Relaxed structures: SrAl2As2

In SrAl2As2, every Al atom was replaced by Ga, In or Tl. Each began in the structure of SrAl2As2, and the atoms and the lattice relaxed within its symmetry.

SrAl2As2 (R-3m), relaxed in PBEsol (VASP):
{"group": "R-3m", "cell": {"a": 4.03, "c": 26.077}, "sites": [["Al", "6c", 0, 0, 0.451], ["As", "6c", 0, 0, 0.2543], ["Sr", "3a", 0, 0, 0]]}

SrAl2As2 (R-3m), relaxed in WC (GPAW):
{"group": "R-3m", "cell": {"a": 4.032, "c": 26.103}, "sites": [["Al", "6c", 0, 0, 0.4511], ["As", "6c", 0, 0, 0.2542], ["Sr", "3a", 0, 0, 0]]}

SrAl2As2 (R-3m), relaxed in vdW-DF3-opt2 (Quantum ESPRESSO):
{"group": "R-3m", "cell": {"a": 4.052, "c": 26.16}, "sites": [["Al", "6c", 0, 0, 0.4512], ["As", "6c", 0, 0, 0.2543], ["Sr", "3a", 0, 0, 0]]}

SrAl2As2 (R-3m), relaxed in LDA (SIESTA):
{"group": "R-3m", "cell": {"a": 4.012, "c": 25.755}, "sites": [["Al", "6c", 0, 0, 0.4507], ["As", "6c", 0, 0, 0.255], ["Sr", "3a", 0, 0, 0]]}

SrGa2As2 (R-3m), relaxed in PBEsol (VASP):
{"group": "R-3m", "cell": {"a": 4.043, "c": 25.474}, "sites": [["As", "6c", 0, 0, 0.2528], ["Ga", "6c", 0, 0, 0.4523], ["Sr", "3a", 0, 0, 0]]}

SrGa2As2 (R-3m), relaxed in vdW-DF3-opt2 (Quantum ESPRESSO):
{"group": "R-3m", "cell": {"a": 4.078, "c": 25.582}, "sites": [["As", "6c", 0, 0, 0.2533], ["Ga", "6c", 0, 0, 0.4523], ["Sr", "3a", 0, 0, 0]]}

SrGa2As2 (R-3m), relaxed in LDA (SIESTA):
{"group": "R-3m", "cell": {"a": 4.031, "c": 25.129}, "sites": [["As", "6c", 0, 0, 0.2536], ["Ga", "6c", 0, 0, 0.4521], ["Sr", "3a", 0, 0, 0]]}

SrIn2As2 (R-3m), relaxed in PBEsol (VASP):
{"group": "R-3m", "cell": {"a": 4.236, "c": 26.994}, "sites": [["As", "6c", 0, 0, 0.2611], ["In", "6c", 0, 0, 0.4486], ["Sr", "3a", 0, 0, 0]]}

SrIn2As2 (R-3m), relaxed in vdW-DF3-opt2 (Quantum ESPRESSO):
{"group": "R-3m", "cell": {"a": 4.27, "c": 27.15}, "sites": [["As", "6c", 0, 0, 0.2617], ["In", "6c", 0, 0, 0.4486], ["Sr", "3a", 0, 0, 0]]}

SrIn2As2 (R-3m), relaxed in LDA (SIESTA):
{"group": "R-3m", "cell": {"a": 4.213, "c": 26.639}, "sites": [["As", "6c", 0, 0, 0.2618], ["In", "6c", 0, 0, 0.4486], ["Sr", "3a", 0, 0, 0]]}

SrTl2As2 (R-3m), relaxed in PBEsol (VASP):
{"group": "R-3m", "cell": {"a": 4.349, "c": 27.028}, "sites": [["As", "6c", 0, 0, 0.2635], ["Sr", "3a", 0, 0, 0], ["Tl", "6c", 0, 0, 0.4472]]}

SrTl2As2 (R-3m), relaxed in WC (GPAW):
{"group": "R-3m", "cell": {"a": 4.34, "c": 27.019}, "sites": [["As", "6c", 0, 0, 0.2632], ["Sr", "3a", 0, 0, 0], ["Tl", "6c", 0, 0, 0.4474]]}

SrTl2As2 (R-3m), relaxed in vdW-DF3-opt2 (Quantum ESPRESSO):
{"group": "R-3m", "cell": {"a": 4.395, "c": 27.26}, "sites": [["As", "6c", 0, 0, 0.2646], ["Sr", "3a", 0, 0, 0], ["Tl", "6c", 0, 0, 0.4469]]}

SrTl2As2 (R-3m), relaxed in LDA (SIESTA):
{"group": "R-3m", "cell": {"a": 4.325, "c": 26.708}, "sites": [["As", "6c", 0, 0, 0.2644], ["Sr", "3a", 0, 0, 0], ["Tl", "6c", 0, 0, 0.4471]]}

SrIn2As2 (R-3m), held on the lattice of SrAl2As2, relaxed in r2SCAN (VASP):
{"group": "R-3m", "cell": {"a": 4.047, "c": 26.234}, "sites": [["As", "6c", 0, 0, 0.2618], ["In", "6c", 0, 0, 0.4492], ["Sr", "3a", 0, 0, 0]]}

SrIn2As2 (R-3m), held on the lattice of SrAl2As2, relaxed in PBEsol (VASP):
{"group": "R-3m", "cell": {"a": 4.031, "c": 26.066}, "sites": [["As", "6c", 0, 0, 0.2624], ["In", "6c", 0, 0, 0.4491], ["Sr", "3a", 0, 0, 0]]}

SrIn2As2 (R-3m), held on the lattice of SrAl2As2, relaxed in vdW-DF3-opt2 (Quantum ESPRESSO):
{"group": "R-3m", "cell": {"a": 4.053, "c": 26.152}, "sites": [["As", "6c", 0, 0, 0.2628], ["In", "6c", 0, 0, 0.4491], ["Sr", "3a", 0, 0, 0]]}

SrIn2As2 (R-3m), held on the lattice of SrAl2As2, relaxed in LDA (SIESTA):
{"group": "R-3m", "cell": {"a": 4.013, "c": 25.75}, "sites": [["As", "6c", 0, 0, 0.263], ["In", "6c", 0, 0, 0.4489], ["Sr", "3a", 0, 0, 0]]}
